Relaxed structures: WSSe

One point defect at a time was put into WSSe: S vacancy (site 2 of 4); Se-on-S antisite (site 3 of 4); W vacancy (site 1 of 4). The perfect cell has 36 atoms. Its lattice was held, and the atoms relaxed.

A neutral S vacancy (site 2 of 4) in WSSe (P3m1), 36-atom cell, relaxed in PBE+D3(BJ) (VASP):
{"group": "P31m", "cell": {"a": 5.571, "c": 24.911}, "sites": [["S", "1a", 0, 0, 0.6881], ["S", "1a", 0, 0, 0.8129], ["S", "2b", "1/3", "2/3", 0.3137], ["S", "2b", "1/3", "2/3", 0.6881], ["S", "2b", "1/3", "2/3", 0.8129], ["S", "3c", 0, 0.6668, 0.0635], ["Se", "1a", 0, 0, 0.1833], ["Se", "2b", "1/3", "2/3", 0.1841], ["Se", "3c", 0, 0.6665, 0.569], ["Se", "3c", 0, 0.6666, 0.9325], ["Se", "3c", 0, 0.6673, 0.4316], ["W", "1a", 0, 0, 0.0016], ["W", "1a", 0, 0, 0.5005], ["W", "2b", "1/3", "2/3", 0.0016], ["W", "2b", "1/3", "2/3", 0.5003], ["W", "3c", 0, 0.6667, 0.7505], ["W", "3c", 0, 0.6737, 0.2524]]}

A neutral Se-on-S antisite (site 3 of 4) in WSSe (P3m1), 36-atom cell, relaxed in PBE+D3(BJ) (VASP):
{"group": "P31m", "cell": {"a": 5.571, "c": 24.911}, "sites": [["S", "1a", 0, 0, 0.3131], ["S", "1a", 0, 0, 0.8137], ["S", "2b", "1/3", "2/3", 0.3131], ["S", "2b", "1/3", "2/3", 0.6901], ["S", "2b", "1/3", "2/3", 0.8151], ["S", "3c", 0, 0.6666, 0.064], ["Se", "1a", 0, 0, 0.1822], ["Se", "1a", 0, 0, 0.6836], ["Se", "2b", "1/3", "2/3", 0.1822], ["Se", "3c", 0, 0.6657, 0.5684], ["Se", "3c", 0, 0.6668, 0.9331], ["Se", "3c", 0, 0.667, 0.431], ["W", "1a", 0, 0, 0.0022], ["W", "1a", 0, 0, 0.4999], ["W", "2b", "1/3", "2/3", 0.0021], ["W", "2b", "1/3", "2/3", 0.4997], ["W", "3c", 0, 0.663, 0.7525], ["W", "3c", 0, 0.6667, 0.2513]]}

A neutral W vacancy (site 1 of 4) in WSSe (P3m1), 36-atom cell, spin-polarized, relaxed in PBE+D3(BJ) (VASP):
{"group": "P31m", "cell": {"a": 5.571, "c": 24.911}, "sites": [["S", "1a", 0, 0, 0.3121], ["S", "1a", 0, 0, 0.6879], ["S", "1a", 0, 0, 0.8127], ["S", "2b", "1/3", "2/3", 0.3122], ["S", "2b", "1/3", "2/3", 0.6878], ["S", "2b", "1/3", "2/3", 0.8126], ["S", "3c", 0, 0.6637, 0.0649], ["Se", "1a", 0, 0, 0.1813], ["Se", "2b", "1/3", "2/3", 0.1811], ["Se", "3c", 0, 0.6653, 0.9364], ["Se", "3c", 0, 0.6667, 0.4308], ["Se", "3c", 0, 0.6667, 0.5682], ["W", "1a", 0, 0, 0.4995], ["W", "2b", "1/3", "2/3", 0.0081], ["W", "2b", "1/3", "2/3", 0.4995], ["W", "3c", 0, 0.6662, 0.2504], ["W", "3c", 0, 0.6664, 0.7502]]}
